Computed properties of LaScY2O6 (P3m1)

This crystal was derived from LaYO3 (P3m1; itself made from La2O3 by substitution) by replacing 50% of the La by Lu in an ordered pattern, then replacing Lu by Sc.

VASP relaxed the cell in PBE, with PBE PAW potentials (O, Sc_sv, Y_sv, La), a 520 eV cutoff, Gaussian smearing of 0.1 eV. A copy was also relaxed with the machine-learned potential SevenNet-l3i5.

Computing times, on virtual CPUs of a shared server
Method | k-points | One run
PBE (VASP) | 10×10×3 | 3 min on 2 CPUs
TPSS (VASP) | 10×10×3 | 40 min on 2 CPUs
SevenNet-l3i5 | n/a | under 1 s on 1 CPU
One run is the wall time to compute the 10-atom cell from scratch, at fixed geometry with those k-points, plus any analysis of its bands, orbitals and charges, which differs between methods.

A machine-learned potential finds that this structure, once disturbed, distorts and gains at least 22 meV per atom.

Trigonal, P3m1 (No. 156), with a = 3.691 Å, c = 11.728 Å
O 1b (1/3, 2/3, 0.1934), 1b (1/3, 2/3, 0.6609), 1a (0, 0, 0.3351), 1a (0, 0, 0.8107), 1c (2/3, 1/3, 0.0167), 1c (2/3, 1/3, 0.4877)
Y 1a (0, 0, 0.1402), 1a (0, 0, 0.6070)
Sc 1b (1/3, 2/3, 0.3725)
La 1b (1/3, 2/3, 0.8759)

La has 7 O at 2.26 to 2.70 Å; Y has 7 O at 2.22 to 2.58 Å; Sc has 7 O at 2.10 to 2.52 Å.

Method | Band gap (eV) | Formation energy (eV/atom) | Volume per atom (Å³) | Harmonic-mean electron mass (m_e)
PBE | 3.49 | −3.424 | 13.84 | 1.443
SevenNet-l3i5 | n/a | −3.398 | 13.90 | n/a

In PBE the gap is indirect; the valence edge is mainly O p; the conduction edge is mainly Sc d.

At 0 K, SevenNet-l3i5 finds it unstable against strain.